Relaxed structures: Ti3NbN4

Biaxial strain was applied to Ti3NbN4 in the (0001) plane. Positive strain is tensile. Indices refer to the conventional cell of the ordered crystal (R-3m). On the cubic axes of the simpler crystal in which Ti and Nb aren't told apart, (0001) is of the type {111}. The atoms and the rest of the lattice relaxed, so that the only stress is the imposed one.

Ti3NbN4 (R-3m), relaxed in PBEsol (Quantum ESPRESSO):
{"group": "R-3m", "cell": {"a": 2.995, "c": 59.291}, "sites": [["N", "6c", 0, 0, 0.0612], ["N", "6c", 0, 0, 0.1866], ["N", "6c", 0, 0, 0.313], ["N", "6c", 0, 0, 0.4349], ["Nb", "6c", 0, 0, 0.1241], ["Ti", "3a", 0, 0, 0], ["Ti", "3b", 0, 0, 0.5], ["Ti", "6c", 0, 0, 0.2519], ["Ti", "6c", 0, 0, 0.3741]]}

Ti3NbN4 (R-3m), +1.5% biaxial strain in the (0001) plane, relaxed in PBEsol (Quantum ESPRESSO):
{"group": "R-3m", "cell": {"a": 3.04, "c": 58.579}, "sites": [["N", "6c", 0, 0, 0.0613], ["N", "6c", 0, 0, 0.1867], ["N", "6c", 0, 0, 0.313], ["N", "6c", 0, 0, 0.4351], ["Nb", "6c", 0, 0, 0.1241], ["Ti", "3a", 0, 0, 0], ["Ti", "3b", 0, 0, 0.5], ["Ti", "6c", 0, 0, 0.2517], ["Ti", "6c", 0, 0, 0.3741]]}

Ti3NbN4 (R-3m), +3% biaxial strain in the (0001) plane, relaxed in PBEsol (Quantum ESPRESSO):
{"group": "R-3m", "cell": {"a": 3.085, "c": 57.849}, "sites": [["N", "6c", 0, 0, 0.0614], ["N", "6c", 0, 0, 0.1868], ["N", "6c", 0, 0, 0.3129], ["N", "6c", 0, 0, 0.4353], ["Nb", "6c", 0, 0, 0.1242], ["Ti", "3a", 0, 0, 0], ["Ti", "3b", 0, 0, 0.5], ["Ti", "6c", 0, 0, 0.2514], ["Ti", "6c", 0, 0, 0.3742]]}

Ti3NbN4 (R-3m), +4.5% biaxial strain in the (0001) plane, relaxed in PBEsol (Quantum ESPRESSO):
{"group": "R-3m", "cell": {"a": 3.13, "c": 57.143}, "sites": [["N", "6c", 0, 0, 0.0616], ["N", "6c", 0, 0, 0.1869], ["N", "6c", 0, 0, 0.3128], ["N", "6c", 0, 0, 0.4356], ["Nb", "6c", 0, 0, 0.1243], ["Ti", "3a", 0, 0, 0], ["Ti", "3b", 0, 0, 0.5], ["Ti", "6c", 0, 0, 0.2512], ["Ti", "6c", 0, 0, 0.3742]]}

Ti3NbN4 (R-3m), +4.5% biaxial strain in the (0001) plane, other dimensions held, relaxed in PBEsol (Quantum ESPRESSO):
{"group": "R-3m", "cell": {"a": 3.13, "c": 59.291}, "sites": [["N", "6c", 0, 0, 0.0616], ["N", "6c", 0, 0, 0.1868], ["N", "6c", 0, 0, 0.3129], ["N", "6c", 0, 0, 0.4356], ["Nb", "6c", 0, 0, 0.1243], ["Ti", "3a", 0, 0, 0], ["Ti", "3b", 0, 0, 0.5], ["Ti", "6c", 0, 0, 0.2513], ["Ti", "6c", 0, 0, 0.3742]]}
